Relaxed structures: NbRhPtPd

One point defect at a time was put into NbRhPtPd: Rh-on-Nb antisite; Rh vacancy; Nb-on-Pd antisite. The perfect cell has 32 atoms. Its lattice was held, and the atoms relaxed.

NbRhPtPd (I-4m2), relaxed in PBEsol:
{"group": "I-4m2", "cell": {"a": 3.918, "c": 7.753}, "sites": [["Nb", "2a", 0, 0, 0], ["Pd", "2b", 0, 0, 0.5], ["Pt", "2d", 0, 0.5, 0.75], ["Rh", "2c", 0, 0.5, 0.25]]}

NbRhPtPd (I-4m2), relaxed in r2SCAN+SOC:
{"group": "I-4m2", "cell": {"a": 3.944, "c": 7.787}, "sites": [["Nb", "2a", 0, 0, 0], ["Pd", "2b", 0, 0, 0.5], ["Pt", "2d", 0, 0.5, 0.75], ["Rh", "2c", 0, 0.5, 0.25]]}

A neutral Rh-on-Nb antisite in NbRhPtPd (I-4m2), 32-atom cell, relaxed in r2SCAN:
{"group": "I-4m2", "cell": {"a": 7.892, "c": 15.57}, "sites": [["Nb", "2b", 0, 0, 0.5], ["Nb", "4f", 0, 0.5, 0.5006], ["Nb", "8h", 0.2498, 0.2502, 0.25], ["Pd", "2c", 0, 0.5, 0.25], ["Pd", "2d", 0, 0.5, 0.75], ["Pd", "4e", 0, 0, 0.2504], ["Pd", "8g", 0.2494, 0.2494, 0.5], ["Pt", "8i", 0, 0.2482, 0.8747], ["Pt", "8i", 0, 0.2502, 0.3748], ["Rh", "2a", 0, 0, 0], ["Rh", "8i", 0, 0.2486, 0.1254], ["Rh", "8i", 0, 0.2509, 0.6253]]}

A neutral Rh-on-Nb antisite in NbRhPtPd (I-4m2), 32-atom cell, relaxed in PBEsol:
{"group": "I-4m2", "cell": {"a": 7.837, "c": 15.506}, "sites": [["Nb", "2b", 0, 0, 0.5], ["Nb", "4f", 0, 0.5, 0.5006], ["Nb", "8h", 0.2498, 0.2502, 0.25], ["Pd", "2c", 0, 0.5, 0.25], ["Pd", "2d", 0, 0.5, 0.75], ["Pd", "4e", 0, 0, 0.2505], ["Pd", "8g", 0.2494, 0.2494, 0.5], ["Pt", "8i", 0, 0.248, 0.8747], ["Pt", "8i", 0, 0.2503, 0.3748], ["Rh", "2a", 0, 0, 0], ["Rh", "8i", 0, 0.2484, 0.1253], ["Rh", "8i", 0, 0.251, 0.6252]]}

A neutral Rh-on-Nb antisite in NbRhPtPd (I-4m2), 32-atom cell, relaxed in r2SCAN+SOC:
{"group": "I-4m2", "cell": {"a": 7.888, "c": 15.575}, "sites": [["Nb", "2b", 0, 0, 0.5], ["Nb", "4f", 0, 0.5, 0.5007], ["Nb", "8h", 0.2498, 0.2502, 0.25], ["Pd", "2c", 0, 0.5, 0.25], ["Pd", "2d", 0, 0.5, 0.75], ["Pd", "4e", 0, 0, 0.2505], ["Pd", "8g", 0.2494, 0.2494, 0.5], ["Pt", "8i", 0, 0.248, 0.8748], ["Pt", "8i", 0, 0.2502, 0.3748], ["Rh", "2a", 0, 0, 0], ["Rh", "8i", 0, 0.2486, 0.1255], ["Rh", "8i", 0, 0.251, 0.6253]]}

A neutral Rh vacancy in NbRhPtPd (I-4m2), 32-atom cell, relaxed in r2SCAN:
{"group": "I-4m2", "cell": {"a": 7.892, "c": 15.57}, "sites": [["Nb", "8i", 0, 0.2512, 0.375], ["Nb", "8i", 0, 0.2519, 0.8756], ["Pd", "8i", 0, 0.2388, 0.1216], ["Pd", "8i", 0, 0.2491, 0.6251], ["Pt", "2c", 0, 0.5, 0.25], ["Pt", "2d", 0, 0.5, 0.75], ["Pt", "4e", 0, 0, 0.2487], ["Pt", "8g", 0.2489, 0.2489, 0], ["Rh", "2b", 0, 0, 0.5], ["Rh", "4f", 0, 0.5, 0.0029], ["Rh", "8h", 0.2483, 0.2517, 0.25]]}

A neutral Rh vacancy in NbRhPtPd (I-4m2), 32-atom cell, relaxed in PBEsol:
{"group": "I-4m2", "cell": {"a": 7.837, "c": 15.506}, "sites": [["Nb", "8i", 0, 0.251, 0.3749], ["Nb", "8i", 0, 0.2515, 0.8758], ["Pd", "8i", 0, 0.2406, 0.122], ["Pd", "8i", 0, 0.2489, 0.6252], ["Pt", "2c", 0, 0.5, 0.25], ["Pt", "2d", 0, 0.5, 0.75], ["Pt", "4e", 0, 0, 0.2486], ["Pt", "8g", 0.249, 0.249, 0], ["Rh", "2b", 0, 0, 0.5], ["Rh", "4f", 0, 0.5, 0.0024], ["Rh", "8h", 0.2486, 0.2514, 0.25]]}

A neutral Rh vacancy in NbRhPtPd (I-4m2), 32-atom cell, relaxed in r2SCAN+SOC:
{"group": "I-4m2", "cell": {"a": 7.888, "c": 15.575}, "sites": [["Nb", "8i", 0, 0.2512, 0.375], ["Nb", "8i", 0, 0.252, 0.8757], ["Pd", "8i", 0, 0.239, 0.1215], ["Pd", "8i", 0, 0.249, 0.6252], ["Pt", "2c", 0, 0.5, 0.25], ["Pt", "2d", 0, 0.5, 0.75], ["Pt", "4e", 0, 0, 0.2485], ["Pt", "8g", 0.2491, 0.2491, 0], ["Rh", "2b", 0, 0, 0.5], ["Rh", "4f", 0, 0.5, 0.0028], ["Rh", "8h", 0.2483, 0.2517, 0.25]]}

A neutral Nb-on-Pd antisite in NbRhPtPd (I-4m2), 32-atom cell, relaxed in r2SCAN:
{"group": "I-4m2", "cell": {"a": 7.892, "c": 15.57}, "sites": [["Nb", "2a", 0, 0, 0], ["Nb", "2c", 0, 0.5, 0.25], ["Nb", "2d", 0, 0.5, 0.75], ["Nb", "4e", 0, 0, 0.2494], ["Nb", "8g", 0.2443, 0.2443, 0.5], ["Pd", "2b", 0, 0, 0.5], ["Pd", "4f", 0, 0.5, 0.5], ["Pd", "8h", 0.2495, 0.2505, 0.75], ["Pt", "8i", 0, 0.2486, 0.1241], ["Pt", "8i", 0, 0.2523, 0.6266], ["Rh", "8i", 0, 0.2463, 0.8768], ["Rh", "8i", 0, 0.252, 0.3732]]}

A neutral Nb-on-Pd antisite in NbRhPtPd (I-4m2), 32-atom cell, relaxed in PBEsol:
{"group": "I-4m2", "cell": {"a": 7.837, "c": 15.506}, "sites": [["Nb", "2a", 0, 0, 0], ["Nb", "2c", 0, 0.5, 0.25], ["Nb", "2d", 0, 0.5, 0.75], ["Nb", "4e", 0, 0, 0.2494], ["Nb", "8g", 0.2443, 0.2443, 0.5], ["Pd", "2b", 0, 0, 0.5], ["Pd", "4f", 0, 0.5, 0.5001], ["Pd", "8h", 0.2497, 0.2503, 0.75], ["Pt", "8i", 0, 0.2486, 0.1241], ["Pt", "8i", 0, 0.2521, 0.6265], ["Rh", "8i", 0, 0.2467, 0.8766], ["Rh", "8i", 0, 0.2518, 0.3733]]}

A neutral Nb-on-Pd antisite in NbRhPtPd (I-4m2), 32-atom cell, relaxed in r2SCAN+SOC:
{"group": "I-4m2", "cell": {"a": 7.888, "c": 15.575}, "sites": [["Nb", "2a", 0, 0, 0], ["Nb", "2c", 0, 0.5, 0.25], ["Nb", "2d", 0, 0.5, 0.75], ["Nb", "4e", 0, 0, 0.2493], ["Nb", "8g", 0.2445, 0.2445, 0.5], ["Pd", "2b", 0, 0, 0.5], ["Pd", "4f", 0, 0.5, 0.5001], ["Pd", "8h", 0.2495, 0.2505, 0.75], ["Pt", "8i", 0, 0.2487, 0.1241], ["Pt", "8i", 0, 0.2523, 0.6266], ["Rh", "8i", 0, 0.2464, 0.8767], ["Rh", "8i", 0, 0.2519, 0.3732]]}
